Crystal record: TiTa8 (I4/mmm)

The starting structure is a calculated one from the Alexandria database (agm005548631).

The geometry is from r2SCAN (our DFT code, 500 eV cutoff) under symmetry constraints. Single-point runs followed with the hybrid HSE06 (our DFT code). Values from PBEsol (our DFT code) and the machine-learned potential PET-MAD-S 1.6 follow a separate relaxation.

Computing times, on virtual CPUs of a shared AMD EPYC server
Method | k-points | One run
r2SCAN (our DFT code) | 9×9×9 | 85 s on 1 CPU
r2SCAN (VASP) | 9×9×9 | not given
PBEsol (our DFT code) | 9×9×9 | 56 s on 1 CPU
r2SCAN+SOC (our DFT code) | 9×9×9 | 1.9 min on 2 CPUs
HSE06 (our DFT code) | 9×9×9 | 55 s on 16 CPUs
HSEsol (our DFT code) | 9×9×9 | 47 s on 16 CPUs
PET-MAD-S 1.6 | n/a | under 1 s on 1 CPU
One run is the wall time to compute the 9-atom cell from scratch, at fixed geometry with those k-points, plus any analysis of its bands, orbitals and charges, which differs between methods.

HSE06 tends to make a metal's bands too wide and its moments too large, so a GGA is often nearer to measurement. The density of states is a broadened average over interpolated bands, and can be 20% or more from the value at the Fermi level itself.

Property | r2SCAN | HSE06 | PBEsol | PET-MAD-S 1.6
Formation energy (eV/atom) | 0.035 | n/a | 0.028 | 0.015
Volume per atom (Å³) | 17.92 | n/a | 17.52 | 18.02
Bulk modulus (GPa) | n/a | n/a | 195 | 132
Density of states at E_F (states/eV per atom) | 1.47 | 1.26 | 1.47 | n/a
Shear modulus (GPa) | n/a | n/a | 60 | 29
Debye temperature from elasticity (K) | n/a | n/a | 253 | 176
Highest phonon at Γ (cm⁻¹) | n/a | n/a | 206 | 195

It has no band gap in r2SCAN, and the states at the Fermi level are mainly Ta d. It has none in HSE06 or HSEsol either.

At 0 K, PBEsol finds no imaginary vibration at the zone centre. In r2SCAN it is unstable against its elements.

data_TiTa8
_symmetry_space_group_name_H-M 'I4/mmm'
_symmetry_Int_Tables_number 139
_cell_length_a 9.886
_cell_length_b 9.886
_cell_length_c 3.301
_cell_angle_alpha 90
_cell_angle_beta 90
_cell_angle_gamma 90
loop_
_atom_site_label
_atom_site_fract_x
_atom_site_fract_y
_atom_site_fract_z
Ti1 0 0 0
Ta1 0.3328 0.3328 0
Ta2 0 0.332 0